La2Pt2In (P4/mbm)

The starting structure is a calculated one from the Alexandria database (agm002155006).

Structure relaxed by r2SCAN in the program VASP. Also run on that structure: the hybrid HSE06 (VASP). Relaxed separately: PBEsol (VASP) and the machine-learned potential PET-MAD-S 1.6.

Computing times, on virtual CPUs of a shared Intel Xeon server
Method | k-points | One run
r2SCAN (VASP) | 4×4×8 | 2.5 min on 6 CPUs
PBEsol (VASP) | 4×4×8 | 3.7 min on 2 CPUs
MS0 (VASP) | 4×4×8 | 7.2 min on 2 CPUs
HSE06 (VASP) | 4×4×8 | 27 min on 16 CPUs
PET-MAD-S 1.6 | n/a | under 1 s on 1 CPU
One run is the wall time to compute the 10-atom cell from scratch, at fixed geometry with those k-points, plus any analysis of its bands, orbitals and charges, which differs between methods. HSE06 (VASP) takes its exact exchange from every second k-point along each axis.

HSE06 tends to make a metal's bands too wide and its moments too large, so a GGA is often nearer to measurement. The density of states is a broadened average over interpolated bands, and can be 20% or more from the value at the Fermi level itself.

data_La2Pt2In
_symmetry_space_group_name_H-M 'P4/mbm'
_symmetry_Int_Tables_number 127
_cell_length_a 7.959
_cell_length_b 7.959
_cell_length_c 3.912
_cell_angle_alpha 90
_cell_angle_beta 90
_cell_angle_gamma 90
loop_
_atom_site_label
_atom_site_fract_x
_atom_site_fract_y
_atom_site_fract_z
In1 0 0 0.5
La1 0.3269 0.1731 0
Pt1 0.1311 0.3689 0.5

Property | r2SCAN | HSE06 | PBEsol | PET-MAD-S 1.6
Formation energy (eV/atom) | −1.182 | n/a | −1.026 | −1.168
Volume per atom (Å³) | 24.78 | n/a | 23.86 | 24.81
Bulk modulus (GPa) | n/a | n/a | n/a | 83
Density of states at E_F (states/eV per atom) | 0.53 | 0.36 | 0.56 | n/a

It has no band gap in r2SCAN. It has none in HSE06 either. With 6×6×11 k-points in place of 4×4×8, r2SCAN gives a density of states at E_F of 0.58 states/eV per atom. r2SCAN in the program GPAW has no result, as it didn't converge within the allowed steps. PBEsol in the program GPAW has no result, as it didn't converge within the allowed steps.

At 0 K, PET-MAD-S 1.6 finds no imaginary vibration in a supercell of 20 atoms.